HoFeGe (Pnma)

The starting structure is that of ScCoSi (Pnma), with Sc replaced by Ho, Co replaced by Fe, and Si replaced by Ge.

Method
VASP relaxed the atoms and the lattice in PBE, with PBE PAW potentials (Fe_pv, Ge_d, Ho_3), a 520 eV cutoff, Gaussian smearing of 0.1 eV and 4×6×4 k-points along the computed cell's own vectors. The spins are collinear and spin–orbit coupling is left out, so no moment has an orbital part. An atom's moment is the part within a sphere round it, so the atoms' moments needn't add up to the cell's. In a test, such moments on V to Ni lay typically 0.2 to 0.4 μB from measured ordered moments. In a test, a search of spin orders like the one below ended with antiparallel spins for three in four known antiferromagnets, and with parallel ones for seven in eight ferromagnets.

Computing times, on virtual CPUs of a shared Intel Xeon server
Method | k-points | Work | Runs | Total CPU time
PBE (VASP) | 4×6×4 | 1 cell of 12 atoms, relaxed | 17 | 24 h
A total includes any relaxation, mostly from another method's geometry, and further runs for band edges, spin states, other properties or references, whose cells and meshes can differ.

The 4f electrons of Ho are frozen in the core, as in Ho³⁺, so no computed moment includes theirs. By Hund's rules the free ion has 10 μB, from spin and orbit together, and a crystal's field can lower that. The PBE formation energy is against the pure elements, each relaxed by the same method, and has no fitted corrections. In a test on known compounds, such values lay typically 0.05 eV per atom from measured enthalpies, and over 0.18 in one case of ten. It doesn't show whether the crystal is stable against other compounds.

Structure
The crystal is orthorhombic (Pnma). Its 12-atom cell in fractional coordinates:
a, b, c = 6.958, 4.23, 7.283 Å; α, β, γ = 90°, 90°, 90°
Fe 0.153 0.25 0.0673
Fe 0.653 0.25 0.4327
Fe 0.847 0.75 0.9327
Fe 0.347 0.75 0.5673
Ge 0.2951 0.25 0.3963
Ge 0.7951 0.25 0.1037
Ge 0.7049 0.75 0.6037
Ge 0.2049 0.75 0.8963
Ho 0.9921 0.25 0.6953
Ho 0.4921 0.25 0.8047
Ho 0.0079 0.75 0.3047
Ho 0.5079 0.75 0.1953

Spin moments in μB, without the 4f electrons of Ho, in the same order of atoms:
PBE: 1.86 1.86 −1.86 −1.86 0.00 0.00 0.00 0.00 0.05 0.05 −0.05 −0.05

Results
Property | Method and value
Net spin moment of the 12-atom cell, without the 4f electrons of Ho | PBE gives 0.00 μB
Formation energy | PBE gives −0.511 eV/atom
Volume | PBE gives 17.86 Å³ per atom

In PBE the state given has antiparallel spins that cancel, and no gap or one of under 0.1 eV. Its spins started with sizes of 3 μB on Fe. The crystal was first relaxed from a start with parallel spins, and two other patterns of signs were then tried at that geometry. The lower lay 34 meV per atom of Fe below the first state, so it was relaxed in its turn and is the one given. The first had parallel spins, with a net moment of 1.59 μB for this cell. An order that wasn't tried may lie lower. The relaxation kept the symmetry of the atoms and their starting spins. Any distortions of under 0.02 Å were then averaged out.